Relaxed structures: Cu2ZnSnS4

In Cu2ZnSnS4, one Sn atom in 4 was replaced by Nb, Ta or Pb. All runs used one cell of 32 atoms, in which the atoms and the lattice relaxed.

Nb substituting for Sn in Cu2ZnSnS4 (Pmn21), 1 in 4, spin-polarized, relaxed in r2SCAN:
32
Lattice="0 -6.5715 -6.2826 0 6.583 -6.2946 7.6224 0.0057 -6.2886" pbc="T T T"
Cu 5.729 1.117 -15.759
S 5.778 -1.011 -14.869
Cu 1.907 -1.064 -12.568
Cu 5.745 -1.125 -12.578
Zn 3.842 2.209 -12.563
S 3.808 -2.135 -11.852
S 1.965 1.087 -11.755
S 5.658 -5.49 -11.749
S 5.685 1.025 -11.717
Cu 1.893 1.111 -9.471
Zn 0 -2.226 -9.4
Sn 3.81 -2.191 -9.413
Cu 5.74 1.13 -9.432
Sn 3.812 4.386 -9.419
S 0 2.178 -8.717
S 3.819 -4.484 -8.616
S 1.844 -1.017 -8.581
S 5.768 -1.009 -8.57
S 3.804 2.094 -8.622
S 1.855 5.568 -8.576
Cu 1.877 -1.13 -6.289
Cu 5.716 -1.07 -6.279
Sn 0 2.218 -6.28
Zn 3.78 2.203 -6.274
Nb 0 -4.428 -6.233
S 3.815 -2.141 -5.563
S 0 -2.19 -5.468
S 0 4.504 -5.459
S 1.938 1.019 -5.429
Zn 0 -2.169 -3.14
Cu 1.882 1.125 -3.144
S 0 2.159 -2.328

Nb substituting for Sn in Cu2ZnSnS4 (Pmn21), 1 in 4, spin-polarized, relaxed in PBEsol:
32
Lattice="0 -6.5117 -6.2308 0 6.5304 -6.2505 7.573 0.0093 -6.2406" pbc="T T T"
Cu 5.69 1.119 -15.638
S 5.757 -0.973 -14.742
Cu 1.891 -1.057 -12.471
Cu 5.704 -1.107 -12.48
Zn 3.82 2.192 -12.469
S 3.783 -2.103 -11.788
S 5.632 -5.447 -11.65
S 1.941 1.074 -11.66
S 5.635 1.004 -11.609
Cu 1.883 1.11 -9.397
Cu 5.704 1.132 -9.352
Zn 0 -2.188 -9.331
Sn 3.785 -2.166 -9.337
Sn 3.788 4.355 -9.346
S 0 2.158 -8.684
S 3.794 -4.472 -8.55
S 3.779 2.049 -8.56
S 1.816 -0.982 -8.501
S 5.75 -0.977 -8.493
S 1.823 5.544 -8.503
Nb 0 -4.388 -6.186
Cu 1.869 -1.117 -6.239
Cu 5.682 -1.067 -6.23
Sn 0 2.199 -6.237
Zn 3.753 2.183 -6.229
S 3.79 -2.112 -5.547
S 0 -2.163 -5.447
S 1.938 0.994 -5.368
S 0 4.494 -5.419
Zn 0 -2.146 -3.119
Cu 1.869 1.123 -3.112
S 0 2.143 -2.31

Ta substituting for Sn in Cu2ZnSnS4 (Pmn21), 1 in 4, spin-polarized, relaxed in r2SCAN:
32
Lattice="0 -6.5705 -6.2878 0 6.5752 -6.2928 7.628 0.0023 -6.2903" pbc="T T T"
Cu 5.737 1.11 -15.761
S 5.786 -1.017 -14.874
Cu 1.902 -1.075 -12.574
Cu 5.743 -1.13 -12.586
Zn 3.849 2.202 -12.569
S 3.807 -2.138 -11.86
S 5.682 -5.48 -11.764
S 1.946 1.093 -11.767
S 5.687 1.015 -11.716
Cu 1.891 1.107 -9.47
Zn 0 -2.223 -9.401
Sn 3.813 -2.194 -9.416
Cu 5.739 1.121 -9.433
Sn 3.815 4.379 -9.419
S 0 2.171 -8.717
S 3.823 -4.491 -8.623
S 1.842 -1.02 -8.584
S 5.776 -1.015 -8.572
S 3.805 2.082 -8.625
S 1.852 5.558 -8.574
Cu 1.885 -1.133 -6.295
Cu 5.726 -1.077 -6.284
Sn 0 2.21 -6.278
Zn 3.779 2.2 -6.278
Ta 0 -4.418 -6.241
S 3.821 -2.14 -5.57
S 0 -2.204 -5.471
S 0 4.496 -5.452
S 1.941 1.013 -5.425
Zn 0 -2.171 -3.132
Cu 1.889 1.119 -3.142
S 0 2.153 -2.31

Ta substituting for Sn in Cu2ZnSnS4 (Pmn21), 1 in 4, spin-polarized, relaxed in PBEsol:
32
Lattice="0 -6.5145 -6.233 0 6.5341 -6.2535 7.5867 0.0098 -6.2433" pbc="T T T"
Cu 5.7 1.128 -15.647
S 5.789 -0.959 -14.744
Cu 1.886 -1.078 -12.479
Cu 5.697 -1.106 -12.488
Zn 3.834 2.19 -12.483
S 3.783 -2.112 -11.804
S 5.682 -5.445 -11.669
S 1.905 1.079 -11.679
S 5.63 0.997 -11.599
Cu 1.887 1.118 -9.403
Zn 0 -2.163 -9.34
Sn 3.789 -2.157 -9.329
Cu 5.713 1.135 -9.348
Sn 3.798 4.367 -9.339
S 0 2.164 -8.711
S 3.801 -4.488 -8.554
S 3.785 2.036 -8.564
S 1.798 -0.969 -8.501
S 5.783 -0.972 -8.497
S 1.803 5.552 -8.507
Ta 0 -4.358 -6.19
Cu 1.889 -1.116 -6.245
Cu 5.701 -1.088 -6.236
Sn 0 2.179 -6.249
Zn 3.753 2.18 -6.239
S 3.804 -2.122 -5.561
S 0 -2.159 -5.459
S 1.956 0.987 -5.355
S 0 4.483 -5.414
Zn 0 -2.15 -3.103
Cu 1.874 1.125 -3.104
S 0 2.154 -2.281

Pb substituting for Sn in Cu2ZnSnS4 (Pmn21), 1 in 4, relaxed in r2SCAN:
32
Lattice="0 -6.6429 -6.3292 0 6.6331 -6.3189 7.6388 -0.0049 -6.324" pbc="T T T"
Cu 5.728 1.09 -15.8
S 5.787 -1.066 -14.945
Cu 1.957 -1.132 -12.639
Cu 5.74 -1.113 -12.642
Zn 3.804 2.196 -12.618
S 3.845 -2.21 -11.911
S 5.674 1.04 -11.813
S 5.591 -5.683 -11.738
S 2.048 0.955 -11.733
Zn 0 -2.231 -9.507
Sn 3.821 -2.24 -9.464
Cu 1.911 1.095 -9.475
Cu 5.732 1.12 -9.521
Sn 3.818 4.398 -9.459
S 0 2.187 -8.761
S 3.812 -4.533 -8.648
S 1.852 -1.061 -8.621
S 5.763 -1.029 -8.616
S 3.826 2.105 -8.643
S 1.876 5.609 -8.611
Pb 0 -4.407 -6.32
Cu 1.899 -1.108 -6.318
Cu 5.682 -1.127 -6.315
Sn 0 2.237 -6.313
Zn 3.835 2.201 -6.294
S 3.794 -2.205 -5.587
S 1.965 1.044 -5.489
S 0 4.542 -5.528
S 0 -1.99 -5.445
Cu 1.907 1.124 -3.197
Zn 0 -2.189 -3.124
S 0 2.166 -2.573

Pb substituting for Sn in Cu2ZnSnS4 (Pmn21), 1 in 4, relaxed in PBEsol:
32
Lattice="0 -6.5845 -6.2783 0 6.5767 -6.2702 7.5873 -0.0039 -6.2742" pbc="T T T"
Cu 5.692 1.087 -15.669
S 5.759 -1.035 -14.817
Cu 1.935 -1.125 -12.542
Cu 5.695 -1.104 -12.544
Zn 3.779 2.181 -12.521
S 3.816 -2.176 -11.843
S 5.621 1.015 -11.704
S 5.552 -5.64 -11.638
S 2.036 0.94 -11.634
Zn 0 -2.206 -9.429
Sn 3.795 -2.221 -9.39
Cu 1.896 1.091 -9.395
Cu 5.687 1.108 -9.439
Sn 3.792 4.359 -9.386
S 0 2.157 -8.713
S 3.788 -4.522 -8.583
S 3.799 2.058 -8.579
S 1.828 -1.031 -8.543
S 5.739 -1.004 -8.538
S 1.849 5.577 -8.534
Pb 0 -4.364 -6.271
Cu 1.893 -1.1 -6.27
Cu 5.652 -1.121 -6.268
Sn 0 2.219 -6.258
Zn 3.809 2.185 -6.247
S 3.771 -2.172 -5.569
S 0 4.532 -5.484
S 0 -1.953 -5.409
S 1.966 1.019 -5.43
Cu 1.901 1.112 -3.165
Zn 0 -2.174 -3.1
S 0 2.14 -2.565
